Crystal record: Zr3GeO8 (Cmmm)

This crystal was derived from Sn3GeO8 (Cmmm; itself made from SnO2 by substitution) by replacing Sn by Zr.

Our DFT code relaxed the cell in PBEsol, with our DFT code's soft PAW datasets, plane waves to 420 eV, Gaussian smearing of 0.02 eV. That geometry also served for the hybrid HSE06 (our DFT code) and LAK (VASP). A copy was also relaxed with the machine-learned potential MACE-MPA-0+D3(BJ).

Computing times, on virtual CPUs of a shared Intel Xeon (Granite Rapids) server
Method | k-points | One run
PBEsol (our DFT code) | 6×6×4 | 47 s on 1 CPU
LAK (VASP) | 6×6×4 | not given
HSE06 (our DFT code) | 3×3×2 | 78 s on 1 CPU
MACE-MPA-0+D3(BJ) | n/a | under 1 s on 1 CPU
One run is the wall time to compute the 12-atom cell from scratch, at fixed geometry with those k-points, plus any analysis of its bands, orbitals and charges, which differs between methods.

Property | Method and value
Band gap (eV) | PBEsol gives 2.31, HSE06 gives 4.00, LAK gives 3.06
Formation energy (eV/atom) | PBEsol gives −2.966, MACE-MPA-0+D3(BJ) gives −3.064
Volume per atom (Å³) | PBEsol gives 11.88, MACE-MPA-0+D3(BJ) gives 12.21
Bulk modulus (GPa) | PBEsol gives 212, MACE-MPA-0+D3(BJ) gives 190
Harmonic-mean electron mass (m_e) | PBEsol gives 0.693
Harmonic-mean hole mass (m_e) | PBEsol gives 1.95

In PBEsol the gap is direct; the valence edge is mainly O p.

At 0 K, PBEsol finds no imaginary vibration at the zone centre.

The crystal is orthorhombic (Cmmm). Its primitive cell in extended XYZ format, in Å:
12
Lattice="3.3509 -3.3612 0 3.3509 3.3612 0 0 0 6.3277" pbc="T T T"
O 1.294 0 0
O 5.408 0 0
O 3.351 -1.262 4.622
O 3.351 1.262 4.622
O 1.408 0 3.164
O 5.294 0 3.164
O 3.351 -1.262 1.706
O 3.351 1.262 1.706
Ge 3.351 0 3.164
Zr 3.351 0 0
Zr 0 0 4.703
Zr 0 0 1.625

Zr has 6 O at 2.06 to 2.12 Å; Ge has 6 O at 1.93 to 1.94 Å.